Monoclinic PdPtCu2O4 from first principles

This crystal was derived from PtCoO2 (R-3m) by replacing Co by Cu, then replacing 50% of the Pt by Pd in an ordered pattern.

Structure relaxed by r2SCAN in the program VASP. Relaxed separately: PBEsol (VASP), the machine-learned potential MACE-MPA-0 and BEEF-vdW (VASP).

Computing times, on virtual CPUs of a shared Intel Xeon server
Method | k-points | One run
r2SCAN (VASP) | 8×13×6 | not given
PBEsol (VASP) | 8×13×6 | not given
BEEF-vdW (VASP) | 8×13×6 | not given
r2SCAN+rVV10 (VASP) | 8×13×6 | not given
MACE-MPA-0 | n/a | under 1 s on 1 CPU
PBEsol+DMFT (w2dynamics) | 12×8×6 | 25 min on 8 CPUs
One run is the wall time to compute the 8-atom cell from scratch, at fixed geometry with those k-points, plus any analysis of its bands, orbitals and charges, which differs between methods. DMFT's k-points and times are for primitive cells, which can have fewer atoms, and one run covers its bands and all the iterations of its loop.

Optical values are for the mean permittivity over polarisations, from direct transitions, broadened by 0.1 eV or more, and lack excitons, local fields and phonons. They have a k-mesh of their own (12×20×10), which can leave them a few per cent off. Free electrons have Gaussian fillings of 0.2 eV here, and an assumed damping of 0.1 eV. In tests on known metals, the reflectance of orange or red light was typically 5 points off, but up to 30 in coloured ones such as copper and gold. In tests on known crystals, the index and extinction at 193 nm were typically 0.1 off, and at times 0.6. BEEF-vdW is a GGA with nonlocal correlation for dispersion forces, fitted with surface chemistry in mind. The density of states is a broadened average over interpolated bands, and can be 20% or more from the value at the Fermi level itself.

The crystal is monoclinic (P2/m). Its primitive cell in extended XYZ format, in Å:
8
Lattice="-1.3717 0 -4.8687 0 2.9284 0 6.2216 0 0.0099" pbc="T T T"
O 5.004 1.464 -0.536
O 4.279 0 -2.938
O 0.571 0 -1.921
O -0.154 1.464 -4.323
Cu 0 0 0
Cu -0.686 1.464 -2.434
Pd 3.111 1.464 0.005
Pt 2.425 0 -2.429

Formation energy (eV/atom): r2SCAN gives −0.584, PBEsol gives −0.518, MACE-MPA-0 gives −0.501, BEEF-vdW gives −0.454
Volume per atom (Å³): r2SCAN gives 11.08, PBEsol gives 10.92, MACE-MPA-0 gives 11.46, BEEF-vdW gives 11.79
Reflectance at 589 nm (%): r2SCAN gives 66.5, PBEsol gives 64.8, BEEF-vdW gives 60.7
Refractive index at 589 nm: r2SCAN gives 1.19, PBEsol gives 1.22, BEEF-vdW gives 1.22
Extinction coefficient at 193 nm: r2SCAN gives 1.18, PBEsol gives 1.21, BEEF-vdW gives 1.11
Bulk modulus (GPa): MACE-MPA-0 gives 119
Density of states at E_F (states/eV per atom): r2SCAN gives 0.74, PBEsol gives 0.75, BEEF-vdW gives 0.77

It has no band gap in r2SCAN, and the states at the Fermi level are mainly Cu d and O p. Dynamical mean-field theory (PBEsol+DMFT in w2dynamics; U = 9.4 eV and J = 0.98 eV on Cu d; U = 5.2 eV and J = 0.7 eV on Pd d; a static U of 8 eV on O p) describes the paramagnet at 600 K. Such results depend on U and J, and some true Mott insulators stay metals. The paramagnet is a Fermi liquid. It has a mass enhancement of 2.1 and no large unscreened d moment.

At 0 K, MACE-MPA-0 finds no imaginary vibration in a supercell of 32 atoms.